Relaxed structures: K2TeBrF6

Hydrostatic pressure was applied to K2TeBrF6. The atoms and the lattice relaxed at each pressure.

K2TeBrF6 (Fm-3m), unstable to distortion according to a learned potential, relaxed in LDA (VASP):
{"group": "Fm-3m", "cell": {"a": 9.484}, "sites": [["Br", "4b", 0, 0, 0.5], ["F", "24e", 0, 0, 0.2119], ["K", "8c", 0.25, 0.25, 0.25], ["Te", "4a", 0, 0, 0]]}

K2TeBrF6 (Fm-3m), at 1 GPa, relaxed in r2SCAN (VASP):
{"group": "Fm-3m", "cell": {"a": 9.635}, "sites": [["Br", "4b", 0, 0, 0.5], ["F", "24e", 0, 0, 0.2076], ["K", "8c", 0.25, 0.25, 0.25], ["Te", "4a", 0, 0, 0]]}

K2TeBrF6 (Fm-3m), at 1 GPa, relaxed in PBEsol (Quantum ESPRESSO):
{"group": "Fm-3m", "cell": {"a": 9.612}, "sites": [["Br", "4b", 0, 0, 0.5], ["F", "24e", 0, 0, 0.2141], ["K", "8c", 0.25, 0.25, 0.25], ["Te", "4a", 0, 0, 0]]}

K2TeBrF6 (Fm-3m), at 2 GPa, relaxed in r2SCAN (VASP):
{"group": "Fm-3m", "cell": {"a": 9.508}, "sites": [["Br", "4b", 0, 0, 0.5], ["F", "24e", 0, 0, 0.2101], ["K", "8c", 0.25, 0.25, 0.25], ["Te", "4a", 0, 0, 0]]}

K2TeBrF6 (Fm-3m), at 2 GPa, relaxed in PBEsol (Quantum ESPRESSO):
{"group": "Fm-3m", "cell": {"a": 9.486}, "sites": [["Br", "4b", 0, 0, 0.5], ["F", "24e", 0, 0, 0.2166], ["K", "8c", 0.25, 0.25, 0.25], ["Te", "4a", 0, 0, 0]]}

K2TeBrF6 (Fm-3m), at 3 GPa, relaxed in r2SCAN (VASP):
{"group": "Fm-3m", "cell": {"a": 9.406}, "sites": [["Br", "4b", 0, 0, 0.5], ["F", "24e", 0, 0, 0.2121], ["K", "8c", 0.25, 0.25, 0.25], ["Te", "4a", 0, 0, 0]]}

K2TeBrF6 (Fm-3m), at 3 GPa, relaxed in PBEsol (Quantum ESPRESSO):
{"group": "Fm-3m", "cell": {"a": 9.385}, "sites": [["Br", "4b", 0, 0, 0.5], ["F", "24e", 0, 0, 0.2186], ["K", "8c", 0.25, 0.25, 0.25], ["Te", "4a", 0, 0, 0]]}

K2TeBrF6 (Fm-3m), at 4 GPa, relaxed in r2SCAN (VASP):
{"group": "Fm-3m", "cell": {"a": 9.321}, "sites": [["Br", "4b", 0, 0, 0.5], ["F", "24e", 0, 0, 0.2137], ["K", "8c", 0.25, 0.25, 0.25], ["Te", "4a", 0, 0, 0]]}

K2TeBrF6 (Fm-3m), at 4 GPa, relaxed in PBEsol (Quantum ESPRESSO):
{"group": "Fm-3m", "cell": {"a": 9.302}, "sites": [["Br", "4b", 0, 0, 0.5], ["F", "24e", 0, 0, 0.2203], ["K", "8c", 0.25, 0.25, 0.25], ["Te", "4a", 0, 0, 0]]}

K2TeBrF6 (Fm-3m), at 4 GPa, relaxed in LDA (VASP):
{"group": "Fm-3m", "cell": {"a": 9.121}, "sites": [["Br", "4b", 0, 0, 0.5], ["F", "24e", 0, 0, 0.219], ["K", "8c", 0.25, 0.25, 0.25], ["Te", "4a", 0, 0, 0]]}
